Relaxed structures: SrH2

Films of SrH2 with (001) faces were cut to different thicknesses. Each has the bulk's composition, and bare surfaces. The in-plane lattice was held at the bulk's, and all atoms relaxed.

SrH2 (Pnma), relaxed in PBEsol (GPAW):
{"group": "Pnma", "cell": {"a": 6.229, "b": 3.807, "c": 7.193}, "sites": [["H", "4c", 0.0262, 0.25, 0.8174], ["H", "4c", 0.1469, 0.25, 0.4278], ["Sr", "4c", 0.2397, 0.75, 0.6108]]}

The (001) surface of SrH2 (Pnma), 7.2 Å film, relaxed in r2SCAN (VASP):
12
Lattice="6.3493 0 0 0 3.8435 0 0 0 19.2229" pbc="T T F"
H 6.186 0.961 6.702
H 2.406 2.883 7.119
Sr 4.812 2.883 7.192
H 4.096 0.961 8.41
Sr 1.653 0.961 8.474
H 6.245 2.883 9.192
H 3.07 2.883 10.031
Sr 4.828 0.961 10.749
H 0.921 0.961 10.813
Sr 1.637 2.883 12.031
H 5.58 2.883 12.104
H 3.012 0.961 12.521

The (001) surface of SrH2 (Pnma), 7.2 Å film, relaxed in PBEsol (GPAW):
12
Lattice="6.2292 0 0 0 3.807 0 0 0 19.2229" pbc="T T F"
H 6.09 0.952 6.745
H 2.339 2.855 7.145
Sr 4.724 2.855 7.204
H 4.029 0.952 8.414
Sr 1.62 0.952 8.502
H 6.115 2.855 9.243
H 3.001 2.855 9.98
Sr 4.735 0.952 10.721
H 0.914 0.952 10.809
Sr 1.609 2.855 12.019
H 5.454 2.855 12.078
H 2.975 0.952 12.477

The (001) surface of SrH2 (Pnma), 10.8 Å film, relaxed in r2SCAN (VASP):
18
Lattice="6.3493 0 0 0 3.8435 0 0 0 22.8235" pbc="T T F"
H 6.172 0.961 6.675
H 2.38 2.883 7.117
Sr 4.791 2.883 7.131
H 4.065 0.961 8.351
Sr 1.636 0.961 8.486
H 6.197 2.883 9.142
H 3.031 2.883 10.081
Sr 4.823 0.961 10.657
H 0.937 0.961 10.837
H 5.412 2.883 11.987
Sr 1.526 2.883 12.166
H 3.318 0.961 12.743
H 0.152 0.961 13.682
Sr 4.714 2.883 14.337
H 2.285 2.883 14.472
Sr 1.558 0.961 15.693
H 3.969 0.961 15.707
H 0.178 2.883 16.149

The (001) surface of SrH2 (Pnma), 10.8 Å film, relaxed in PBEsol (GPAW):
18
Lattice="6.2292 0 0 0 3.807 0 0 0 22.8235" pbc="T T F"
H 6.077 0.952 6.743
H 2.317 2.855 7.163
Sr 4.705 2.855 7.17
H 4 0.952 8.38
Sr 1.603 0.952 8.53
H 6.076 2.855 9.207
H 2.974 2.855 10.054
Sr 4.73 0.952 10.664
H 0.934 0.952 10.845
H 5.295 2.855 11.978
Sr 1.499 2.855 12.16
H 3.256 0.952 12.769
H 0.153 0.952 13.616
Sr 4.626 2.855 14.294
H 2.23 2.855 14.443
Sr 1.524 0.952 15.654
H 3.912 0.952 15.661
H 0.152 2.855 16.08

The (001) surface of SrH2 (Pnma), 14.4 Å film, relaxed in r2SCAN (VASP):
24
Lattice="6.3493 0 0 0 3.8435 0 0 0 26.4241" pbc="T T F"
H 6.182 0.961 6.647
H 2.387 2.883 7.095
Sr 4.799 2.883 7.096
H 4.071 0.961 8.315
Sr 1.645 0.961 8.467
H 6.201 2.883 9.108
H 3.042 2.883 10.062
Sr 4.838 0.961 10.613
H 0.95 0.961 10.826
H 5.44 2.883 11.938
Sr 1.537 2.883 12.173
H 3.353 0.961 12.702
H 0.178 0.961 13.722
Sr 4.712 2.883 14.252
H 2.265 2.883 14.486
H 4.125 0.961 15.598
Sr 1.663 0.961 15.811
H 6.216 2.883 16.362
H 3.027 2.883 17.316
Sr 4.82 0.961 17.957
H 0.897 0.961 18.109
Sr 1.625 2.883 19.328
H 5.562 2.883 19.329
H 3.007 0.961 19.778

The (001) surface of SrH2 (Pnma), 14.4 Å film, relaxed in PBEsol (GPAW):
24
Lattice="6.2292 0 0 0 3.807 0 0 0 26.4241" pbc="T T F"
H 6.087 0.952 6.737
H 2.324 2.855 7.16
Sr 4.714 2.855 7.156
H 4.006 0.952 8.365
Sr 1.612 0.952 8.53
H 6.08 2.855 9.193
H 2.982 2.855 10.056
Sr 4.742 0.952 10.642
H 0.944 0.952 10.854
H 5.321 2.855 11.954
Sr 1.509 2.855 12.182
H 3.284 0.952 12.74
H 0.169 0.952 13.684
Sr 4.623 2.855 14.243
H 2.206 2.855 14.47
H 4.058 0.952 15.57
Sr 1.628 0.952 15.782
H 6.097 2.855 16.369
H 2.966 2.855 17.231
Sr 4.727 0.952 17.894
H 0.891 0.952 18.059
Sr 1.599 2.855 19.268
H 5.439 2.855 19.264
H 2.972 0.952 19.688

The (001) surface of SrH2 (Pnma), 18.0 Å film, relaxed in r2SCAN (VASP):
30
Lattice="6.3493 0 0 0 3.8435 0 0 0 30.0247" pbc="T T F"
H 6.176 0.961 6.62
H 2.38 2.883 7.07
Sr 4.793 2.883 7.069
H 4.064 0.961 8.288
Sr 1.639 0.961 8.444
H 6.194 2.883 9.08
H 3.033 2.883 10.039
Sr 4.831 0.961 10.584
H 0.942 0.961 10.804
H 5.434 2.883 11.907
Sr 1.527 2.883 12.154
H 3.347 0.961 12.67
H 0.167 0.961 13.705
Sr 4.697 2.883 14.21
H 2.252 2.883 14.475
H 4.098 0.961 15.55
Sr 1.653 0.961 15.815
H 6.182 2.883 16.32
H 3.002 2.883 17.355
Sr 4.822 0.961 17.871
H 0.916 0.961 18.118
H 5.407 2.883 19.221
Sr 1.519 2.883 19.441
H 3.316 0.961 19.986
H 0.156 0.961 20.945
Sr 4.71 2.883 21.581
H 2.285 2.883 21.737
Sr 1.556 0.961 22.956
H 3.969 0.961 22.955
H 0.174 2.883 23.405

The (001) surface of SrH2 (Pnma), 18.0 Å film, relaxed in PBEsol (GPAW):
30
Lattice="6.2292 0 0 0 3.807 0 0 0 30.0247" pbc="T T F"
H 6.081 0.952 6.729
Sr 4.707 2.855 7.146
H 2.317 2.855 7.153
H 3.998 0.952 8.354
Sr 1.606 0.952 8.524
H 6.073 2.855 9.182
H 2.975 2.855 10.049
Sr 4.736 0.952 10.63
H 0.938 0.952 10.85
H 5.316 2.855 11.941
Sr 1.501 2.855 12.181
H 3.28 0.952 12.726
H 0.161 0.952 13.686
Sr 4.611 2.855 14.222
H 2.196 2.855 14.478
H 4.033 0.952 15.547
Sr 1.618 0.952 15.803
H 6.068 2.855 16.339
H 2.949 2.855 17.298
Sr 4.728 0.952 17.843
H 0.913 0.952 18.084
H 5.292 2.855 19.175
Sr 1.493 2.855 19.395
H 3.254 0.952 19.976
H 0.156 0.952 20.842
Sr 4.624 2.855 21.501
H 2.231 2.855 21.671
Sr 1.522 0.952 22.879
H 3.912 0.952 22.872
H 0.148 2.855 23.296
